Relaxed structures: LaYPd4Al2

In LaYPd4Al2, one Al atom in 8 was replaced by Zn, Ga or Cd. All runs used one cell of 32 atoms, in which the atoms and the lattice relaxed.

Zn substituting for Al in LaYPd4Al2 (P-6m2), 1 in 8, relaxed in r2SCAN (VASP):
{"group": "P3m1", "cell": {"a": 8.782, "c": 9.434}, "sites": [["Al", "1a", 0, 0, 0.7366], ["Al", "3d", 0.0001, 0.5, 0.7361], ["Al", "3d", 0.0005, 0.5002, 0.2639], ["La", "1c", "2/3", "1/3", 0.0001], ["La", "3d", 0.1657, 0.3315, 0.0005], ["Pd", "1b", "1/3", "2/3", 0.1851], ["Pd", "1b", "1/3", "2/3", 0.8126], ["Pd", "1c", "2/3", "1/3", 0.3355], ["Pd", "1c", "2/3", "1/3", 0.6663], ["Pd", "3d", 0.1668, 0.3337, 0.6679], ["Pd", "3d", 0.1686, 0.3372, 0.3324], ["Pd", "3d", 0.3335, 0.1668, 0.8101], ["Pd", "3d", 0.337, 0.1685, 0.1898], ["Y", "1b", "1/3", "2/3", 0.4997], ["Y", "3d", 0.3312, 0.1656, 0.4998], ["Zn", "1a", 0, 0, 0.2627]]}

Zn substituting for Al in LaYPd4Al2 (P-6m2), 1 in 8, relaxed in PBEsol (VASP):
{"group": "P3m1", "cell": {"a": 8.733, "c": 9.252}, "sites": [["Al", "1a", 0, 0, 0.737], ["Al", "3d", 0.0002, 0.5001, 0.737], ["Al", "3d", 0.0004, 0.5002, 0.263], ["La", "1c", "2/3", "1/3", 0.0001], ["La", "3d", 0.1654, 0.3309, 0.0008], ["Pd", "1b", "1/3", "2/3", 0.1819], ["Pd", "1b", "1/3", "2/3", 0.8165], ["Pd", "1c", "2/3", "1/3", 0.3353], ["Pd", "1c", "2/3", "1/3", 0.6657], ["Pd", "3d", 0.1669, 0.3337, 0.6676], ["Pd", "3d", 0.1684, 0.3368, 0.3328], ["Pd", "3d", 0.3335, 0.1668, 0.8133], ["Pd", "3d", 0.3365, 0.1682, 0.1863], ["Y", "1b", "1/3", "2/3", 0.4998], ["Y", "3d", 0.331, 0.1655, 0.4995], ["Zn", "1a", 0, 0, 0.2631]]}

Ga substituting for Al in LaYPd4Al2 (P-6m2), 1 in 8, relaxed in r2SCAN (VASP):
{"group": "P3m1", "cell": {"a": 8.783, "c": 9.441}, "sites": [["Al", "1a", 0, 0, 0.7366], ["Al", "3d", 0, 0.5, 0.2642], ["Al", "3d", 0.5, 0.0001, 0.736], ["Ga", "1a", 0, 0, 0.2623], ["La", "1c", "2/3", "1/3", 0.0005], ["La", "3d", 0.1663, 0.3326, 0.0004], ["Pd", "1b", "1/3", "2/3", 0.1887], ["Pd", "1b", "1/3", "2/3", 0.8107], ["Pd", "1c", "2/3", "1/3", 0.3332], ["Pd", "1c", "2/3", "1/3", 0.6669], ["Pd", "3d", 0.1666, 0.3333, 0.6679], ["Pd", "3d", 0.1675, 0.335, 0.3325], ["Pd", "3d", 0.3334, 0.1667, 0.8102], ["Pd", "3d", 0.3352, 0.1676, 0.1896], ["Y", "1b", "1/3", "2/3", 0.4997], ["Y", "3d", 0.332, 0.166, 0.4997]]}

Ga substituting for Al in LaYPd4Al2 (P-6m2), 1 in 8, relaxed in PBEsol (VASP):
{"group": "P3m1", "cell": {"a": 8.734, "c": 9.262}, "sites": [["Al", "1a", 0, 0, 0.7357], ["Al", "3d", 0.0001, 0.5, 0.7373], ["Al", "3d", 0.0001, 0.5001, 0.2628], ["Ga", "1a", 0, 0, 0.2638], ["La", "1c", "2/3", "1/3", 0.0003], ["La", "3d", 0.1661, 0.3321, 0.0004], ["Pd", "1b", "1/3", "2/3", 0.1853], ["Pd", "1b", "1/3", "2/3", 0.8143], ["Pd", "1c", "2/3", "1/3", 0.3334], ["Pd", "1c", "2/3", "1/3", 0.6666], ["Pd", "3d", 0.1667, 0.3334, 0.6674], ["Pd", "3d", 0.1674, 0.3348, 0.3329], ["Pd", "3d", 0.3333, 0.1666, 0.8135], ["Pd", "3d", 0.3348, 0.1674, 0.1862], ["Y", "1b", "1/3", "2/3", 0.4997], ["Y", "3d", 0.3324, 0.1662, 0.4996]]}

Cd substituting for Al in LaYPd4Al2 (P-6m2), 1 in 8, relaxed in r2SCAN (VASP):
{"group": "P3m1", "cell": {"a": 8.839, "c": 9.403}, "sites": [["Al", "1a", 0, 0, 0.7361], ["Al", "3d", 0.0004, 0.5002, 0.7365], ["Al", "3d", 0.0009, 0.5004, 0.2635], ["Cd", "1a", 0, 0, 0.2619], ["La", "1c", "2/3", "1/3", 0.9986], ["La", "3d", 0.1667, 0.3334, 0.9996], ["Pd", "1b", "1/3", "2/3", 0.1822], ["Pd", "1b", "1/3", "2/3", 0.813], ["Pd", "1c", "2/3", "1/3", 0.338], ["Pd", "1c", "2/3", "1/3", 0.6675], ["Pd", "3d", 0.1666, 0.3333, 0.6681], ["Pd", "3d", 0.1732, 0.3465, 0.3349], ["Pd", "3d", 0.3331, 0.1666, 0.8101], ["Pd", "3d", 0.3468, 0.1734, 0.1872], ["Y", "1b", "1/3", "2/3", 0.5015], ["Y", "3d", 0.3342, 0.1671, 0.5005]]}

Cd substituting for Al in LaYPd4Al2 (P-6m2), 1 in 8, relaxed in PBEsol (VASP):
{"group": "P3m1", "cell": {"a": 8.791, "c": 9.217}, "sites": [["Al", "1a", 0, 0, 0.7361], ["Al", "3d", 0.0003, 0.5002, 0.7367], ["Al", "3d", 0.0005, 0.5003, 0.2634], ["Cd", "1a", 0, 0, 0.263], ["La", "1c", "2/3", "1/3", 0.9984], ["La", "3d", 0.1664, 0.3329, 0.0002], ["Pd", "1b", "1/3", "2/3", 0.1798], ["Pd", "1b", "1/3", "2/3", 0.8167], ["Pd", "1c", "2/3", "1/3", 0.3372], ["Pd", "1c", "2/3", "1/3", 0.6665], ["Pd", "3d", 0.1666, 0.3333, 0.6679], ["Pd", "3d", 0.173, 0.346, 0.3353], ["Pd", "3d", 0.3332, 0.1666, 0.8132], ["Pd", "3d", 0.3458, 0.1729, 0.1837], ["Y", "1b", "1/3", "2/3", 0.5016], ["Y", "3d", 0.3337, 0.1669, 0.4999]]}
